Relaxed structures: Sc2GaN3

The Ga and Sc atoms of Sc2GaN3 were arranged in different patterns on the sites that they share. All patterns used one cell of 12 atoms with 6 of these sites, and the atoms and the lattice relaxed.

Sc2GaN3 (P3m1), P3m1 order with 17% unlike pairs, relaxed in PBEsol (Quantum ESPRESSO):
{"group": "P3m1", "cell": {"a": 3.409, "c": 15.673}, "sites": [["Ga", "1a", 0, 0, 0.4943], ["Ga", "1b", "1/3", "2/3", 0.3362], ["N", "1a", 0, 0, 0.044], ["N", "1a", 0, 0, 0.3682], ["N", "1a", 0, 0, 0.7021], ["N", "1b", "1/3", "2/3", 0.2118], ["N", "1b", "1/3", "2/3", 0.5273], ["N", "1b", "1/3", "2/3", 0.8731], ["Sc", "1a", 0, 0, 0.1775], ["Sc", "1a", 0, 0, 0.8357], ["Sc", "1b", "1/3", "2/3", 0.0066], ["Sc", "1b", "1/3", "2/3", 0.6631]]}

Sc2GaN3 (P63/mmc), relaxed in PBEsol (Quantum ESPRESSO):
{"group": "P6_3/mmc", "cell": {"a": 3.6, "c": 13.296}, "sites": [["Ga", "2c", "1/3", "2/3", 0.25], ["N", "2d", "1/3", "2/3", 0.75], ["N", "4f", "1/3", "2/3", 0.0835], ["Sc", "4f", "1/3", "2/3", 0.5859]]}

Sc2GaN3 (P-6m2), P3m1 order with 33% unlike pairs, relaxed in PBEsol (Quantum ESPRESSO):
{"group": "P-6m2", "cell": {"a": 3.599, "c": 13.309}, "sites": [["Ga", "2g", 0, 0, 0.3338], ["N", "1b", 0, 0, 0.5], ["N", "1c", "1/3", "2/3", 0], ["N", "2g", 0, 0, 0.1679], ["N", "2h", "1/3", "2/3", 0.3347], ["Sc", "1a", 0, 0, 0], ["Sc", "1d", "1/3", "2/3", 0.5], ["Sc", "2h", "1/3", "2/3", 0.1706]]}
